Relaxed structures: SnSi3

In SnSi3, every Sn atom was replaced by C, Ge or Pb. Each began in the structure of SnSi3, and the atoms and the lattice relaxed within its symmetry.

SnSi3 (Fmm2), relaxed in r2SCAN (VASP):
{"group": "Fmm2", "cell": {"a": 4.023, "b": 9.639, "c": 10.179}, "sites": [["Si", "4a", 0, 0, 0.836], ["Si", "8c", 0, 0.1838, 0.9912], ["Sn", "4a", 0, 0, 0.1817]]}

CSi3 (Fmm2), relaxed in r2SCAN (VASP):
{"group": "Fmm2", "cell": {"a": 3.388, "b": 8.819, "c": 8.267}, "sites": [["C", "4a", 0, 0, 0.8268], ["Si", "4a", 0, 0, 0.2084], ["Si", "8c", 0, 0.1645, 0.9824]]}

CSi3 (Fmm2), relaxed in PBEsol (VASP):
{"group": "Fmm2", "cell": {"a": 3.272, "b": 8.928, "c": 8.372}, "sites": [["C", "4a", 0, 0, 0.1721], ["Si", "4a", 0, 0, 0.7926], ["Si", "8c", 0, 0.1596, 0.0176]]}

GeSi3 (Fmm2), relaxed in r2SCAN (VASP):
{"group": "Fmm2", "cell": {"a": 3.878, "b": 9.443, "c": 9.549}, "sites": [["Ge", "4a", 0, 0, 0.8203], ["Si", "4a", 0, 0, 0.1756], ["Si", "8c", 0, 0.1799, 0.0021]]}

PbSi3 (Fmm2), relaxed in r2SCAN (VASP):
{"group": "Fmm2", "cell": {"a": 4.06, "b": 9.721, "c": 10.416}, "sites": [["Pb", "4a", 0, 0, 0.1822], ["Si", "4a", 0, 0, 0.841], ["Si", "8c", 0, 0.185, 0.9884]]}

PbSi3 (Fmm2), held on the lattice of SnSi3, relaxed in r2SCAN (VASP):
{"group": "Fmm2", "cell": {"a": 4.024, "b": 9.639, "c": 10.178}, "sites": [["Pb", "4a", 0, 0, 0.1823], ["Si", "4a", 0, 0, 0.8407], ["Si", "8c", 0, 0.1859, 0.9885]]}

PbSi3 (Fmm2), held on the lattice of SnSi3, relaxed in PBEsol (VASP):
{"group": "Fmm2", "cell": {"a": 4.017, "b": 9.614, "c": 10.164}, "sites": [["Pb", "4a", 0, 0, 0.182], ["Si", "4a", 0, 0, 0.8406], ["Si", "8c", 0, 0.1859, 0.9887]]}
